Relaxed structures: BaFe2PbO6

The amount of F in BaFe2PbO6 was varied, by putting it in place of one O atom (6-fold site) in cells of 20 and 10 atoms. In each cell the atoms and the lattice relaxed.

BaFe2PbO6 (P4/mmm), spin-polarized, relaxed in PBEsol (GPAW):
{"group": "P4/mmm", "cell": {"a": 3.88, "c": 7.728}, "sites": [["Ba", "1c", 0.5, 0.5, 0], ["Fe", "2g", 0, 0, 0.2533], ["O", "1a", 0, 0, 0], ["O", "1b", 0, 0, 0.5], ["O", "4i", 0, 0.5, 0.2565], ["Pb", "1d", 0.5, 0.5, 0.5]]}

BaFe2PbO6 (P4/mmm), spin-polarized, relaxed in r2SCAN (VASP):
{"group": "P4/mmm", "cell": {"a": 3.898, "c": 7.767}, "sites": [["Ba", "1c", 0.5, 0.5, 0], ["Fe", "2g", 0, 0, 0.254], ["O", "1a", 0, 0, 0], ["O", "1b", 0, 0, 0.5], ["O", "4i", 0, 0.5, 0.2572], ["Pb", "1d", 0.5, 0.5, 0.5]]}

BaFe2PbO6 (P4/mmm), spin-polarized, relaxed in LDA (SIESTA):
{"group": "P4/mmm", "cell": {"a": 3.825, "c": 7.607}, "sites": [["Ba", "1c", 0.5, 0.5, 0], ["Fe", "2g", 0, 0, 0.2528], ["O", "1a", 0, 0, 0], ["O", "1b", 0, 0, 0.5], ["O", "4i", 0, 0.5, 0.2564], ["Pb", "1d", 0.5, 0.5, 0.5]]}

F substituting for O (6-fold site) in BaFe2PbO6 (P4/mmm), 8.33% F, spin-polarized, relaxed in PBEsol (GPAW):
{"group": "I4/mmm", "cell": {"a": 5.448, "c": 15.887}, "sites": [["Ba", "4c", 0, 0.5, 0], ["F", "2a", 0, 0, 0], ["Fe", "4e", 0, 0, 0.1371], ["Fe", "4e", 0, 0, 0.3746], ["O", "2b", 0, 0, 0.5], ["O", "4e", 0, 0, 0.2545], ["O", "16m", 0.2479, 0.2479, 0.1276], ["Pb", "4d", 0, 0.5, 0.25]]}

F substituting for O (6-fold site) in BaFe2PbO6 (P4/mmm), 8.33% F, spin-polarized, relaxed in LDA (SIESTA):
{"group": "I4/mmm", "cell": {"a": 5.378, "c": 15.624}, "sites": [["Ba", "4c", 0, 0.5, 0], ["F", "2a", 0, 0, 0], ["Fe", "4e", 0, 0, 0.1365], ["Fe", "4e", 0, 0, 0.3745], ["O", "2b", 0, 0, 0.5], ["O", "4e", 0, 0, 0.2539], ["O", "16m", 0.2479, 0.2479, 0.1273], ["Pb", "4d", 0, 0.5, 0.25]]}

F substituting for O (6-fold site) in BaFe2PbO6 (P4/mmm), 16.7% F, spin-polarized, relaxed in PBEsol (GPAW):
10
Lattice="3.8471 0 0 0 3.8471 0 0 0 8.1066" pbc="T T T"
F 0 0 0
Ba 1.924 1.924 0
O 1.924 0 2.062
O 0 1.924 2.062
Fe 0 0 2.192
O 0 0 4.053
Pb 1.924 1.924 4.053
Fe 0 0 5.915
O 1.924 0 6.044
O 0 1.924 6.044

F substituting for O (6-fold site) in BaFe2PbO6 (P4/mmm), 16.7% F, spin-polarized, relaxed in r2SCAN (VASP) (doubtful):
10
Lattice="3.8645 0 0 0 3.8645 0 0 0 8.3491" pbc="T T T"
F 0 0 0
Ba 1.932 1.932 0
O 1.932 0 2.099
O 0 1.932 2.099
Fe 0 0 2.255
O 0 0 4.175
Pb 1.932 1.932 4.175
Fe 0 0 6.094
O 1.932 0 6.251
O 0 1.932 6.251

F substituting for O (6-fold site) in BaFe2PbO6 (P4/mmm), 16.7% F, spin-polarized, relaxed in LDA (SIESTA):
10
Lattice="3.7964 0 0 0 3.7964 0 0 0 7.9685" pbc="T T T"
F 0 0 0
Ba 1.898 1.898 0
O 1.898 0 2.021
O 0 1.898 2.021
Fe 0 0 2.15
O 0 0 3.984
Pb 1.898 1.898 3.984
Fe 0 0 5.818
O 1.898 0 5.948
O 0 1.898 5.948
